Trigonal La3Y2 from first principles

The starting structure is a calculated one from the Alexandria database (agm003195057).

We optimised the atoms and lattice with plane-wave r2SCAN in our DFT code, keeping the symmetry. We then ran the hybrid HSE06 (our DFT code) on the result. For comparison we relaxed it with PBEsol (our DFT code) and the machine-learned potential PET-OMAD-S.

Computing times, on virtual CPUs of a shared AMD EPYC server
Method | k-points | One run
r2SCAN (our DFT code) | 11×11×11 | 1.8 min on 1 CPU
r2SCAN (VASP) | 11×11×11 | not given
PBEsol (our DFT code) | 11×11×11 | 75 s on 1 CPU
r2SCAN-L (VASP) | 11×11×11 | not given
r2SCAN+SOC (our DFT code) | 11×11×11 | 2.5 min on 8 CPUs
HSE06 (our DFT code) | 10×10×10 | 35 s on 16 CPUs
HSEsol (our DFT code) | 10×10×10 | 38 s on 16 CPUs
PET-OMAD-S | n/a | under 1 s on 1 CPU
One run is the wall time to compute the 5-atom cell from scratch, at fixed geometry with those k-points, plus any analysis of its bands, orbitals and charges, which differs between methods.

HSE06 tends to make a metal's bands too wide and its moments too large, so a GGA is often nearer to measurement. The density of states is a broadened average over interpolated bands, and can be 20% or more from the value at the Fermi level itself.

The crystal is trigonal (R-3m). Its primitive cell in extended XYZ format, in Å:
5
Lattice="-3.6976 0 0 1.8488 -3.2022 0 1.8488 1.0674 15.0012" pbc="T T T"
Y -1.849 -1.067 2.957
Y 1.849 -1.067 12.044
La 0 0 0
La 0 0 9.053
La 0 -2.135 5.948

Property | Method and value
Formation energy (eV/atom) | r2SCAN gives 0.016, PBEsol gives 0.009, PET-OMAD-S gives 0.069
Volume per atom (Å³) | r2SCAN gives 35.52, PBEsol gives 32.86, PET-OMAD-S gives 32.71
Bulk modulus (GPa) | PBEsol gives 33
Density of states at E_F (states/eV per atom) | r2SCAN gives 1.39, HSE06 gives 1.03, PBEsol gives 1.54
Shear modulus (GPa) | PBEsol gives 20
Debye temperature from elasticity (K) | PBEsol gives 186
Highest phonon at Γ (cm⁻¹) | PBEsol gives 111, PET-OMAD-S gives 85

It has no band gap in r2SCAN, and the states at the Fermi level are mainly La d and Y d. It has none in HSE06 or HSEsol either.

At 0 K, PBEsol finds no imaginary vibration at the zone centre, though PET-OMAD-S finds it unstable, with imaginary vibration at the zone centre (down to 39i cm⁻¹).